Relaxed structures: Zr3RhN

Films of Zr3RhN with (110) faces were cut to different thicknesses. Each has the bulk's composition, and bare surfaces. Indices refer to the conventional cell of the ordered crystal (Cmcm). The in-plane lattice was held at the bulk's, and all atoms relaxed.

Zr3RhN (Cmcm), relaxed in PBEsol:
{"group": "Cmcm", "cell": {"a": 3.246, "b": 11.434, "c": 8.828}, "sites": [["N", "4a", 0, 0, 0], ["Rh", "4c", 0, 0.2527, 0.25], ["Zr", "4c", 0, 0.0565, 0.75], ["Zr", "8f", 0, 0.3707, 0.5573]]}

The (110) surface of Zr3RhN (Cmcm), 6.2 Å film, relaxed in r2SCAN:
20
Lattice="8.9002 0 0 0 5.997 0 0 0 18.441" pbc="T T F"
Zr 4.65 5.025 6.634
Zr 8.7 5.025 6.634
N 4.49 0.9 7.55
N 8.86 0.9 7.55
Zr 6.675 1.402 7.554
Zr 2.225 0.798 7.715
Rh 2.225 4.232 7.668
Rh 6.675 4.079 7.992
Zr 0.255 2.818 8.799
Zr 4.195 2.818 8.799
Zr 4.705 5.87 9.642
Zr 8.645 5.87 9.642
Rh 2.225 4.609 10.449
Zr 6.675 1.893 10.726
Rh 6.675 4.456 10.773
Zr 2.225 1.289 10.887
N 0.04 1.79 10.891
N 4.41 1.79 10.891
Zr 0.2 3.663 11.807
Zr 4.25 3.663 11.807

The (110) surface of Zr3RhN (Cmcm), 6.2 Å film, relaxed in PBEsol:
20
Lattice="8.8276 0 0 0 5.943 0 0 0 18.441" pbc="T T F"
Zr 4.599 4.988 6.654
Zr 8.643 4.988 6.654
N 4.455 0.91 7.564
N 8.787 0.91 7.564
Zr 6.621 1.393 7.566
Zr 2.207 0.821 7.718
Rh 2.207 4.188 7.675
Rh 6.621 4.055 8.014
Zr 0.248 2.794 8.808
Zr 4.166 2.794 8.808
Zr 4.662 5.816 9.633
Zr 8.58 5.816 9.633
Rh 2.207 4.555 10.427
Zr 6.621 1.845 10.723
Rh 6.621 4.422 10.766
Zr 2.207 1.274 10.875
N 0.041 1.757 10.877
N 4.373 1.757 10.877
Zr 0.185 3.621 11.787
Zr 4.229 3.621 11.787

The (110) surface of Zr3RhN (Cmcm), 9.4 Å film, relaxed in r2SCAN:
30
Lattice="8.9002 0 0 0 5.997 0 0 0 21.5656" pbc="T T F"
Zr 4.807 5.005 6.601
Zr 8.544 5.005 6.601
Rh 2.225 3.949 7.062
Zr 6.675 1.418 7.478
N 4.485 0.76 7.643
N 8.866 0.76 7.643
Zr 2.225 0.382 7.814
Rh 6.675 4.04 8.089
Zr 0.481 2.706 8.783
Zr 3.969 2.706 8.783
Zr 5.014 5.855 9.709
Zr 8.336 5.855 9.709
Rh 2.225 4.556 9.892
Zr 6.675 2.475 10.565
N 0 1.794 10.783
N 4.45 1.794 10.783
Zr 2.225 1.112 11
Rh 6.675 5.029 11.674
Zr 0.564 3.73 11.857
Zr 3.886 3.73 11.857
Zr 4.931 0.882 12.783
Zr 8.419 0.882 12.783
Rh 2.225 5.545 13.476
Zr 6.675 3.205 13.751
N 0.034 2.828 13.922
N 4.416 2.828 13.922
Zr 2.225 2.17 14.088
Rh 6.675 5.636 14.503
Zr 0.356 4.58 14.964
Zr 4.094 4.58 14.964

The (110) surface of Zr3RhN (Cmcm), 9.4 Å film, relaxed in PBEsol:
30
Lattice="8.8276 0 0 0 5.943 0 0 0 21.5656" pbc="T T F"
Zr 4.747 4.954 6.651
Zr 8.495 4.954 6.651
Rh 2.207 3.911 7.134
Zr 6.621 1.405 7.506
N 4.456 0.777 7.663
N 8.786 0.777 7.663
Zr 2.207 0.432 7.825
Rh 6.621 4.015 8.14
Zr 0.456 2.686 8.805
Zr 3.957 2.686 8.805
Zr 4.954 5.798 9.708
Zr 8.287 5.798 9.708
Rh 2.207 4.553 9.897
Zr 6.621 2.433 10.576
N 0 1.778 10.783
N 4.414 1.778 10.783
Zr 2.207 1.122 10.99
Rh 6.621 4.946 11.669
Zr 0.541 3.7 11.857
Zr 3.873 3.7 11.857
Zr 4.87 0.87 12.761
Zr 8.371 0.87 12.761
Rh 2.207 5.483 13.426
Zr 6.621 3.123 13.74
N 0.042 2.779 13.903
N 4.372 2.779 13.903
Zr 2.207 2.151 14.059
Rh 6.621 5.587 14.432
Zr 0.333 4.545 14.915
Zr 4.081 4.545 14.915

The (110) surface of Zr3RhN (Cmcm), 12.5 Å film, relaxed in r2SCAN:
40
Lattice="8.9002 0 0 0 5.997 0 0 0 24.6902" pbc="T T F"
Zr 4.788 4.976 6.586
Zr 8.562 4.976 6.586
Rh 2.225 3.96 7.105
Zr 6.675 1.395 7.46
N 4.494 0.749 7.625
N 8.856 0.749 7.625
Zr 2.225 0.407 7.794
Rh 6.675 4.009 8.054
Zr 0.472 2.706 8.774
Zr 3.978 2.706 8.774
Zr 5.003 5.819 9.678
Zr 8.348 5.819 9.678
Rh 2.225 4.571 9.93
Zr 6.675 2.445 10.522
N 4.457 1.755 10.765
N 8.893 1.755 10.765
Zr 2.225 1.13 10.913
Rh 6.675 5.014 11.658
Zr 0.531 3.649 11.906
Zr 3.919 3.649 11.906
Zr 4.981 0.836 12.784
Zr 8.369 0.836 12.784
Rh 2.225 5.468 13.032
Zr 6.675 3.355 13.777
N 0.007 2.73 13.925
N 4.443 2.73 13.925
Zr 2.225 2.04 14.168
Rh 6.675 5.911 14.76
Zr 0.553 4.662 15.012
Zr 3.898 4.662 15.012
Zr 4.923 1.778 15.916
Zr 8.428 1.778 15.916
Rh 2.225 0.476 16.636
Zr 6.675 4.078 16.896
N 0.044 3.736 17.065
N 4.406 3.736 17.065
Zr 2.225 3.09 17.231
Rh 6.675 0.525 17.585
Zr 0.338 5.506 18.104
Zr 4.112 5.506 18.104

The (110) surface of Zr3RhN (Cmcm), 12.5 Å film, relaxed in PBEsol:
40
Lattice="8.8276 0 0 0 5.943 0 0 0 24.6902" pbc="T T F"
Zr 4.726 4.926 6.645
Zr 8.516 4.926 6.645
Rh 2.207 3.92 7.183
Zr 6.621 1.379 7.499
N 4.462 0.76 7.661
N 8.779 0.76 7.661
Zr 2.207 0.447 7.823
Rh 6.621 3.977 8.103
Zr 0.446 2.683 8.811
Zr 3.968 2.683 8.811
Zr 4.948 5.764 9.699
Zr 8.294 5.764 9.699
Rh 2.207 4.552 9.95
Zr 6.621 2.409 10.549
N 4.421 1.739 10.78
N 8.82 1.739 10.78
Zr 2.207 1.14 10.924
Rh 6.621 4.963 11.669
Zr 0.509 3.621 11.914
Zr 3.905 3.621 11.914
Zr 4.923 0.823 12.776
Zr 8.319 0.823 12.776
Rh 2.207 5.424 13.021
Zr 6.621 3.304 13.766
N 0.007 2.706 13.91
N 4.406 2.706 13.91
Zr 2.207 2.036 14.141
Rh 6.621 5.835 14.74
Zr 0.534 4.624 14.992
Zr 3.88 4.624 14.992
Zr 4.859 1.761 15.879
Zr 8.382 1.761 15.879
Rh 2.207 0.468 16.588
Zr 6.621 3.998 16.867
N 0.048 3.684 17.029
N 4.366 3.684 17.029
Zr 2.207 3.066 17.191
Rh 6.621 0.524 17.507
Zr 0.312 5.461 18.045
Zr 4.102 5.461 18.045
